Relaxed structures: Al4Hf2ZrC6

In Al4Hf2ZrC6, one C atom in 24 (site 2 of 6) was replaced by B, N or Si. All runs used one cell of 52 atoms, in which the atoms and the lattice relaxed.

Al4Hf2ZrC6 (R3m), relaxed in r2SCAN:
{"group": "R3m", "cell": {"a": 3.322, "c": 48.95}, "sites": [["Al", "3a", 0, 0, 0.148], ["Al", "3a", 0, 0, 0.2319], ["Al", "3a", 0, 0, 0.7684], ["Al", "3a", 0, 0, 0.8523], ["C", "3a", 0, 0, 0.0833], ["C", "3a", 0, 0, 0.1924], ["C", "3a", 0, 0, 0.3056], ["C", "3a", 0, 0, 0.6935], ["C", "3a", 0, 0, 0.8079], ["C", "3a", 0, 0, 0.9172], ["Hf", "3a", 0, 0, 0.612], ["Hf", "3a", 0, 0, 0.9997], ["Zr", "3a", 0, 0, 0.3879]]}

Al4Hf2ZrC6 (R3m), relaxed in PBEsol:
{"group": "R3m", "cell": {"a": 3.31, "c": 48.722}, "sites": [["Al", "3a", 0, 0, 0.1475], ["Al", "3a", 0, 0, 0.2322], ["Al", "3a", 0, 0, 0.7676], ["Al", "3a", 0, 0, 0.8523], ["C", "3a", 0, 0, 0.0824], ["C", "3a", 0, 0, 0.1923], ["C", "3a", 0, 0, 0.3065], ["C", "3a", 0, 0, 0.6943], ["C", "3a", 0, 0, 0.8075], ["C", "3a", 0, 0, 0.9172], ["Hf", "3a", 0, 0, 0.0003], ["Hf", "3a", 0, 0, 0.3877], ["Zr", "3a", 0, 0, 0.6124]]}

B substituting for C (site 2 of 6) in Al4Hf2ZrC6 (R3m), 1 in 24, relaxed in r2SCAN:
{"group": "R3m", "cell": {"a": 6.65, "c": 49.269}, "sites": [["Al", "3a", 0, 0, 0.1478], ["Al", "3a", 0, 0, 0.2342], ["Al", "3a", 0, 0, 0.7676], ["Al", "3a", 0, 0, 0.8517], ["Al", "9b", 0.0003, 0.5001, 0.7678], ["Al", "9b", 0.1669, 0.3339, 0.5659], ["Al", "9b", 0.1683, 0.3366, 0.4795], ["Al", "9b", 0.1747, 0.3494, 0.1839], ["B", "3a", 0, 0, 0.193], ["C", "3a", 0, 0, 0.0834], ["C", "3a", 0, 0, 0.306], ["C", "3a", 0, 0, 0.6938], ["C", "3a", 0, 0, 0.8073], ["C", "3a", 0, 0, 0.9175], ["C", "9b", 0.1667, 0.3333, 0.4167], ["C", "9b", 0.1667, 0.3334, 0.0271], ["C", "9b", 0.1669, 0.3337, 0.6395], ["C", "9b", 0.1677, 0.3354, 0.2515], ["C", "9b", 0.1679, 0.3359, 0.1408], ["C", "9b", 0.1682, 0.3363, 0.526], ["Hf", "3a", 0, 0, 0.6126], ["Hf", "3a", 0, 0, 0], ["Hf", "9b", 0.0004, 0.5002, 0.6128], ["Hf", "9b", 0.1667, 0.3335, 0.3333], ["Zr", "3a", 0, 0, 0.3877], ["Zr", "9b", 0.1667, 0.3334, 0.721]]}

B substituting for C (site 2 of 6) in Al4Hf2ZrC6 (R3m), 1 in 24, relaxed in PBEsol:
{"group": "R3m", "cell": {"a": 6.626, "c": 49.031}, "sites": [["Al", "3a", 0, 0, 0.2654], ["Al", "3a", 0, 0, 0.3525], ["Al", "3a", 0, 0, 0.6482], ["Al", "3a", 0, 0, 0.7328], ["Al", "9b", 0.0005, 0.5002, 0.267], ["Al", "9b", 0.0031, 0.5016, 0.3541], ["Al", "9b", 0.016, 0.508, 0.6493], ["Al", "9b", 0.1668, 0.3336, 0.066], ["B", "3a", 0, 0, 0.3069], ["C", "3a", 0, 0, 0.1938], ["C", "3a", 0, 0, 0.417], ["C", "3a", 0, 0, 0.582], ["C", "3a", 0, 0, 0.6929], ["C", "3a", 0, 0, 0.8063], ["C", "9b", 0, 0.5, 0.8063], ["C", "9b", 0.0003, 0.5001, 0.1937], ["C", "9b", 0.002, 0.501, 0.5814], ["C", "9b", 0.0023, 0.5011, 0.6927], ["C", "9b", 0.0033, 0.5016, 0.3071], ["C", "9b", 0.1667, 0.3334, 0.7504], ["Hf", "3a", 0, 0, 0.5], ["Hf", "3a", 0, 0, 0.887], ["Hf", "9b", 0.0001, 0.5001, 0.4999], ["Hf", "9b", 0.1669, 0.3337, 0.2203], ["Zr", "3a", 0, 0, 0.1126], ["Zr", "9b", 0.0001, 0.5, 0.1125]]}

N substituting for C (site 2 of 6) in Al4Hf2ZrC6 (R3m), 1 in 24, relaxed in r2SCAN:
{"group": "R3m", "cell": {"a": 6.627, "c": 48.925}, "sites": [["Al", "3a", 0, 0, 0.2671], ["Al", "3a", 0, 0, 0.3581], ["Al", "3a", 0, 0, 0.6476], ["Al", "3a", 0, 0, 0.7315], ["Al", "9b", 0.002, 0.501, 0.3519], ["Al", "9b", 0.006, 0.503, 0.7317], ["Al", "9b", 0.1668, 0.3336, 0.6015], ["Al", "9b", 0.1693, 0.3386, 0.9816], ["C", "3a", 0, 0, 0.1944], ["C", "3a", 0, 0, 0.4152], ["C", "3a", 0, 0, 0.5829], ["C", "3a", 0, 0, 0.692], ["C", "3a", 0, 0, 0.8061], ["C", "9b", 0.1668, 0.3335, 0.6411], ["C", "9b", 0.1669, 0.3337, 0.025], ["C", "9b", 0.1669, 0.3338, 0.7497], ["C", "9b", 0.1669, 0.3338, 0.5278], ["C", "9b", 0.167, 0.3339, 0.1396], ["C", "9b", 0.1672, 0.3344, 0.9166], ["Hf", "3a", 0, 0, 0.5001], ["Hf", "3a", 0, 0, 0.8879], ["Hf", "9b", 0, 0.5, 0.5003], ["Hf", "9b", 0.1672, 0.3345, 0.2212], ["N", "3a", 0, 0, 0.3057], ["Zr", "3a", 0, 0, 0.1123], ["Zr", "9b", 0.1669, 0.3338, 0.4453]]}

N substituting for C (site 2 of 6) in Al4Hf2ZrC6 (R3m), 1 in 24, relaxed in PBEsol:
{"group": "R3m", "cell": {"a": 6.605, "c": 48.684}, "sites": [["Al", "3a", 0, 0, 0.1474], ["Al", "3a", 0, 0, 0.2319], ["Al", "3a", 0, 0, 0.7667], ["Al", "3a", 0, 0, 0.8583], ["Al", "9b", 0.0019, 0.501, 0.8521], ["Al", "9b", 0.006, 0.503, 0.2321], ["Al", "9b", 0.1669, 0.3337, 0.101], ["Al", "9b", 0.1694, 0.3388, 0.4814], ["C", "3a", 0, 0, 0.0825], ["C", "3a", 0, 0, 0.1922], ["C", "3a", 0, 0, 0.3062], ["C", "3a", 0, 0, 0.6942], ["C", "3a", 0, 0, 0.9157], ["C", "9b", 0.1667, 0.3334, 0.5252], ["C", "9b", 0.1668, 0.3337, 0.2502], ["C", "9b", 0.1669, 0.3338, 0.1409], ["C", "9b", 0.1669, 0.3338, 0.0276], ["C", "9b", 0.1669, 0.3339, 0.6397], ["C", "9b", 0.1671, 0.3342, 0.4162], ["Hf", "3a", 0, 0, 0], ["Hf", "3a", 0, 0, 0.3876], ["Hf", "9b", 0, 0.5, 0.0002], ["Hf", "9b", 0.1672, 0.3344, 0.7209], ["N", "3a", 0, 0, 0.8056], ["Zr", "3a", 0, 0, 0.6126], ["Zr", "9b", 0.1669, 0.3337, 0.9456]]}

Si substituting for C (site 2 of 6) in Al4Hf2ZrC6 (R3m), 1 in 24, relaxed in r2SCAN:
{"group": "R3m", "cell": {"a": 6.664, "c": 50.029}, "sites": [["Al", "3a", 0, 0, 0.2592], ["Al", "3a", 0, 0, 0.3553], ["Al", "3a", 0, 0, 0.65], ["Al", "3a", 0, 0, 0.7342], ["Al", "9b", 0.0006, 0.5003, 0.2658], ["Al", "9b", 0.0047, 0.5024, 0.3603], ["Al", "9b", 0.0496, 0.5248, 0.6528], ["Al", "9b", 0.1683, 0.3366, 0.0672], ["C", "3a", 0, 0, 0.1927], ["C", "3a", 0, 0, 0.4164], ["C", "3a", 0, 0, 0.5811], ["C", "3a", 0, 0, 0.6942], ["C", "3a", 0, 0, 0.8056], ["C", "9b", 0.0003, 0.5002, 0.8054], ["C", "9b", 0.0011, 0.5005, 0.1925], ["C", "9b", 0.003, 0.5015, 0.694], ["C", "9b", 0.0051, 0.5025, 0.5797], ["C", "9b", 0.0054, 0.5027, 0.306], ["C", "9b", 0.1667, 0.3335, 0.7491], ["Hf", "3a", 0, 0, 0.4991], ["Hf", "3a", 0, 0, 0.8857], ["Hf", "9b", 0.0001, 0.5, 0.4992], ["Hf", "9b", 0.1687, 0.3373, 0.2184], ["Si", "3a", 0, 0, 0.3043], ["Zr", "3a", 0, 0, 0.1127], ["Zr", "9b", 0.0004, 0.5002, 0.1129]]}

Si substituting for C (site 2 of 6) in Al4Hf2ZrC6 (R3m), 1 in 24, relaxed in PBEsol:
{"group": "R3m", "cell": {"a": 6.638, "c": 49.831}, "sites": [["Al", "3a", 0, 0, 0.2586], ["Al", "3a", 0, 0, 0.3556], ["Al", "3a", 0, 0, 0.6501], ["Al", "3a", 0, 0, 0.7348], ["Al", "9b", 0.0003, 0.5001, 0.2653], ["Al", "9b", 0.0044, 0.5022, 0.3612], ["Al", "9b", 0.0514, 0.5257, 0.653], ["Al", "9b", 0.1687, 0.3375, 0.0677], ["C", "3a", 0, 0, 0.1924], ["C", "3a", 0, 0, 0.417], ["C", "3a", 0, 0, 0.5804], ["C", "3a", 0, 0, 0.6944], ["C", "3a", 0, 0, 0.8056], ["C", "9b", 0.0004, 0.5002, 0.8055], ["C", "9b", 0.0009, 0.5004, 0.1922], ["C", "9b", 0.0026, 0.5013, 0.6942], ["C", "9b", 0.0052, 0.5026, 0.5791], ["C", "9b", 0.0061, 0.5031, 0.3055], ["C", "9b", 0.1668, 0.3337, 0.7494], ["Hf", "3a", 0, 0, 0.499], ["Hf", "3a", 0, 0, 0.8852], ["Hf", "9b", 0.1667, 0.3333, 0.8323], ["Hf", "9b", 0.1687, 0.3375, 0.218], ["Si", "3a", 0, 0, 0.304], ["Zr", "3a", 0, 0, 0.1129], ["Zr", "9b", 0.0004, 0.5002, 0.1132]]}
